Relaxed structures: TiTaGe2Si2

In TiTaGe2Si2, every Ta atom was replaced by V, Nb or W. Each began in the structure of TiTaGe2Si2, and the atoms and the lattice relaxed within its symmetry.

TiVGe2Si2 (C2), relaxed in PBEsol (VASP):
{"group": "C2", "cell": {"a": 4.768, "b": 8.244, "c": 4.882, "beta": 119.12}, "sites": [["Ge", "2a", 0, 0.1665, 0], ["Ge", "2b", 0, 0.5816, 0.5], ["Si", "2a", 0, 0.8397, 0], ["Si", "2b", 0, 0.9116, 0.5], ["Ti", "2a", 0, 0.4986, 0], ["V", "2b", 0, 0.2521, 0.5]]}

TiNbGe2Si2 (C2), relaxed in PBEsol (VASP):
{"group": "C2", "cell": {"a": 4.876, "b": 8.426, "c": 4.984, "beta": 119.28}, "sites": [["Ge", "2a", 0, 0.1607, 0], ["Ge", "2b", 0, 0.5843, 0.5], ["Nb", "2b", 0, 0.2517, 0.5], ["Si", "2a", 0, 0.8447, 0], ["Si", "2b", 0, 0.9108, 0.5], ["Ti", "2a", 0, 0.4978, 0]]}

TiVGe2Si2 (C2), held on the lattice of TiTaGe2Si2, relaxed in PBEsol (VASP):
{"group": "C2", "cell": {"a": 4.873, "b": 8.423, "c": 4.979, "beta": 119.27}, "sites": [["Ge", "2a", 0, 0.1664, 0], ["Ge", "2b", 0, 0.5813, 0.5], ["Si", "2a", 0, 0.8403, 0], ["Si", "2b", 0, 0.9111, 0.5], ["Ti", "2a", 0, 0.4984, 0], ["V", "2b", 0, 0.2524, 0.5]]}
